Relaxed structures: MgCu2SnTe4

In MgCu2SnTe4, one Sn atom in 4 was replaced by Nb, In or Pb. All runs used one cell of 32 atoms, in which the atoms and the lattice relaxed.

MgCu2SnTe4 (I-42m), relaxed in r2SCAN+rVV10:
{"group": "I-42m", "cell": {"a": 6.201, "c": 12.286}, "sites": [["Cu", "4d", 0, 0.5, 0.25], ["Mg", "2a", 0, 0, 0], ["Sn", "2b", 0, 0, 0.5], ["Te", "8i", 0.2498, 0.2498, 0.8595]]}

Nb substituting for Sn in MgCu2SnTe4 (I-42m), 1 in 4, spin-polarized, relaxed in r2SCAN:
{"group": "I-4m2", "cell": {"a": 8.809, "c": 24.607}, "sites": [["Cu", "16j", 0.2493, 0.2495, 0.3752], ["Mg", "4e", 0, 0, 0.2486], ["Mg", "4f", 0, 0.5, 0.0008], ["Nb", "2b", 0, 0, 0.5], ["Sn", "2a", 0, 0, 0], ["Sn", "2c", 0, 0.5, 0.25], ["Sn", "2d", 0, 0.5, 0.75], ["Te", "8i", 0, 0.2424, 0.4333], ["Te", "8i", 0, 0.2482, 0.6801], ["Te", "8i", 0, 0.2504, 0.93], ["Te", "8i", 0, 0.2517, 0.179]]}

Nb substituting for Sn in MgCu2SnTe4 (I-42m), 1 in 4, spin-polarized, relaxed in PBEsol:
{"group": "I-4m2", "cell": {"a": 8.727, "c": 24.471}, "sites": [["Cu", "16j", 0.2487, 0.2498, 0.6247], ["Mg", "4e", 0, 0, 0.2479], ["Mg", "4f", 0, 0.5, 0.0014], ["Nb", "2b", 0, 0, 0.5], ["Sn", "2a", 0, 0, 0], ["Sn", "2c", 0, 0.5, 0.25], ["Sn", "2d", 0, 0.5, 0.75], ["Te", "8i", 0, 0.2382, 0.4323], ["Te", "8i", 0, 0.2458, 0.6793], ["Te", "8i", 0, 0.2512, 0.1774], ["Te", "8i", 0, 0.2521, 0.9294]]}

Nb substituting for Sn in MgCu2SnTe4 (I-42m), 1 in 4, spin-polarized, relaxed in r2SCAN+rVV10:
{"group": "I-4m2", "cell": {"a": 8.761, "c": 24.481}, "sites": [["Cu", "16j", 0.2492, 0.2495, 0.3752], ["Mg", "4e", 0, 0, 0.2486], ["Mg", "4f", 0, 0.5, 0.0009], ["Nb", "2b", 0, 0, 0.5], ["Sn", "2a", 0, 0, 0], ["Sn", "2c", 0, 0.5, 0.25], ["Sn", "2d", 0, 0.5, 0.75], ["Te", "8i", 0, 0.2427, 0.433], ["Te", "8i", 0, 0.2478, 0.68], ["Te", "8i", 0, 0.2508, 0.9299], ["Te", "8i", 0, 0.2514, 0.1788]]}

In substituting for Sn in MgCu2SnTe4 (I-42m), 1 in 4, relaxed in r2SCAN:
{"group": "I-4m2", "cell": {"a": 8.774, "c": 24.882}, "sites": [["Cu", "16j", 0.2479, 0.251, 0.1247], ["In", "2b", 0, 0, 0.5], ["Mg", "4e", 0, 0, 0.2522], ["Mg", "4f", 0, 0.5, 0.0015], ["Sn", "2a", 0, 0, 0], ["Sn", "2c", 0, 0.5, 0.25], ["Sn", "2d", 0, 0.5, 0.75], ["Te", "8i", 0, 0.2471, 0.1812], ["Te", "8i", 0, 0.2503, 0.9301], ["Te", "8i", 0, 0.2505, 0.4302], ["Te", "8i", 0, 0.2517, 0.6787]]}

In substituting for Sn in MgCu2SnTe4 (I-42m), 1 in 4, relaxed in PBEsol:
{"group": "I-4m2", "cell": {"a": 8.703, "c": 24.698}, "sites": [["Cu", "16j", 0.2477, 0.2508, 0.1248], ["In", "2b", 0, 0, 0.5], ["Mg", "4e", 0, 0, 0.2524], ["Mg", "4f", 0, 0.5, 0.0014], ["Sn", "2a", 0, 0, 0], ["Sn", "2c", 0, 0.5, 0.25], ["Sn", "2d", 0, 0.5, 0.75], ["Te", "8i", 0, 0.2465, 0.1802], ["Te", "8i", 0, 0.2503, 0.4293], ["Te", "8i", 0, 0.2507, 0.929], ["Te", "8i", 0, 0.2515, 0.6776]]}

In substituting for Sn in MgCu2SnTe4 (I-42m), 1 in 4, relaxed in r2SCAN+rVV10:
{"group": "I-4m2", "cell": {"a": 8.725, "c": 24.769}, "sites": [["Cu", "16j", 0.2477, 0.2509, 0.1248], ["In", "2b", 0, 0, 0.5], ["Mg", "4e", 0, 0, 0.2524], ["Mg", "4f", 0, 0.5, 0.0015], ["Sn", "2a", 0, 0, 0], ["Sn", "2c", 0, 0.5, 0.25], ["Sn", "2d", 0, 0.5, 0.75], ["Te", "8i", 0, 0.2467, 0.1811], ["Te", "8i", 0, 0.2506, 0.9299], ["Te", "8i", 0, 0.2507, 0.43], ["Te", "8i", 0, 0.2516, 0.6785]]}

Pb substituting for Sn in MgCu2SnTe4 (I-42m), 1 in 4, relaxed in r2SCAN:
{"group": "I-4m2", "cell": {"a": 8.835, "c": 24.775}, "sites": [["Cu", "16j", 0.2476, 0.2492, 0.1255], ["Mg", "4e", 0, 0, 0.2524], ["Mg", "4f", 0, 0.5, 0.0005], ["Pb", "2b", 0, 0, 0.5], ["Sn", "2a", 0, 0, 0], ["Sn", "2c", 0, 0.5, 0.25], ["Sn", "2d", 0, 0.5, 0.75], ["Te", "8i", 0, 0.2472, 0.1814], ["Te", "8i", 0, 0.2496, 0.93], ["Te", "8i", 0, 0.2522, 0.6792], ["Te", "8i", 0, 0.2582, 0.4271]]}

Pb substituting for Sn in MgCu2SnTe4 (I-42m), 1 in 4, relaxed in PBEsol:
{"group": "I-4m2", "cell": {"a": 8.766, "c": 24.586}, "sites": [["Cu", "16j", 0.2477, 0.2491, 0.1256], ["Mg", "4e", 0, 0, 0.2527], ["Mg", "4f", 0, 0.5, 0.0002], ["Pb", "2b", 0, 0, 0.5], ["Sn", "2a", 0, 0, 0], ["Sn", "2c", 0, 0.5, 0.25], ["Sn", "2d", 0, 0.5, 0.75], ["Te", "8i", 0, 0.2464, 0.1805], ["Te", "8i", 0, 0.25, 0.9288], ["Te", "8i", 0, 0.2519, 0.678], ["Te", "8i", 0, 0.2594, 0.4263]]}

Pb substituting for Sn in MgCu2SnTe4 (I-42m), 1 in 4, relaxed in r2SCAN+rVV10:
{"group": "I-4m2", "cell": {"a": 8.786, "c": 24.648}, "sites": [["Cu", "16j", 0.2476, 0.2491, 0.1255], ["Mg", "4e", 0, 0, 0.2525], ["Mg", "4f", 0, 0.5, 0.0004], ["Pb", "2b", 0, 0, 0.5], ["Sn", "2a", 0, 0, 0], ["Sn", "2c", 0, 0.5, 0.25], ["Sn", "2d", 0, 0.5, 0.75], ["Te", "8i", 0, 0.2468, 0.1813], ["Te", "8i", 0, 0.2499, 0.9298], ["Te", "8i", 0, 0.252, 0.679], ["Te", "8i", 0, 0.2585, 0.427]]}
